Relaxed structures: Y2Ru2O7

Biaxial strain was applied to Y2Ru2O7 in the (001) plane. Positive strain is tensile. The atoms and the rest of the lattice relaxed, so that the only stress is the imposed one.

Y2Ru2O7 (Fd-3m), -1% biaxial strain in the (001) plane, spin-polarized, relaxed in r2SCAN (VASP):
{"group": "I4_1/amd", "origin": 2, "cell": {"a": 7.114, "c": 10.252}, "sites": [["O", "4b", 0, 0.25, 0.375], ["O", "8e", 0, 0.25, 0.088], ["O", "16g", 0.212, 0.038, 0.875], ["Ru", "8c", 0, 0, 0], ["Y", "8d", 0, 0, 0.5]]}

Y2Ru2O7 (Fd-3m), -1% biaxial strain in the (001) plane, spin-polarized, relaxed in PBEsol (VASP) (doubtful):
{"group": "I4_1/amd", "origin": 2, "cell": {"a": 7.049, "c": 10.163}, "sites": [["O", "4b", 0, 0.25, 0.375], ["O", "8e", 0, 0.25, 0.0858], ["O", "16g", 0.2091, 0.0409, 0.875], ["Ru", "8c", 0, 0, 0], ["Y", "8d", 0, 0, 0.5]]}

Y2Ru2O7 (Fd-3m), -2% biaxial strain in the (001) plane, spin-polarized, relaxed in r2SCAN (VASP):
{"group": "I4_1/amd", "origin": 2, "cell": {"a": 7.042, "c": 10.342}, "sites": [["O", "4b", 0, 0.25, 0.375], ["O", "8e", 0, 0.25, 0.0888], ["O", "16g", 0.2119, 0.0381, 0.875], ["Ru", "8c", 0, 0, 0], ["Y", "8d", 0, 0, 0.5]]}

Y2Ru2O7 (Fd-3m), -2% biaxial strain in the (001) plane, spin-polarized, relaxed in PBEsol (VASP) (doubtful):
{"group": "I4_1/amd", "origin": 2, "cell": {"a": 6.977, "c": 10.261}, "sites": [["O", "4b", 0, 0.25, 0.375], ["O", "8e", 0, 0.25, 0.0872], ["O", "16g", 0.2088, 0.0412, 0.875], ["Ru", "8c", 0, 0, 0], ["Y", "8d", 0, 0, 0.5]]}

Y2Ru2O7 (Fd-3m), -3% biaxial strain in the (001) plane, spin-polarized, relaxed in r2SCAN (VASP):
{"group": "I4_1/amd", "origin": 2, "cell": {"a": 6.971, "c": 10.436}, "sites": [["O", "4b", 0, 0.25, 0.375], ["O", "8e", 0, 0.25, 0.0896], ["O", "16g", 0.2117, 0.0383, 0.875], ["Ru", "8c", 0, 0, 0], ["Y", "8d", 0, 0, 0.5]]}

Y2Ru2O7 (Fd-3m), -3% biaxial strain in the (001) plane, spin-polarized, relaxed in PBEsol (VASP) (doubtful):
{"group": "I4_1/amd", "origin": 2, "cell": {"a": 6.906, "c": 10.361}, "sites": [["O", "4b", 0, 0.25, 0.375], ["O", "8e", 0, 0.25, 0.0886], ["O", "16g", 0.2084, 0.0416, 0.875], ["Ru", "8c", 0, 0, 0], ["Y", "8d", 0, 0, 0.5]]}

Y2Ru2O7 (Fd-3m), -3% biaxial strain in the (001) plane, other dimensions held, spin-polarized, relaxed in r2SCAN (VASP):
{"group": "I4_1/amd", "origin": 2, "cell": {"a": 6.971, "c": 10.163}, "sites": [["O", "4b", 0, 0.25, 0.375], ["O", "8e", 0, 0.25, 0.0898], ["O", "16g", 0.213, 0.037, 0.875], ["Ru", "8c", 0, 0, 0], ["Y", "8d", 0, 0, 0.5]]}

Y2Ru2O7 (Fd-3m), -3% biaxial strain in the (001) plane, other dimensions held, spin-polarized, relaxed in PBEsol (VASP) (doubtful):
{"group": "I4_1/amd", "origin": 2, "cell": {"a": 6.906, "c": 10.069}, "sites": [["O", "4b", 0, 0.25, 0.375], ["O", "8e", 0, 0.25, 0.0883], ["O", "16g", 0.2103, 0.0397, 0.875], ["Ru", "8c", 0, 0, 0], ["Y", "8d", 0, 0, 0.5]]}
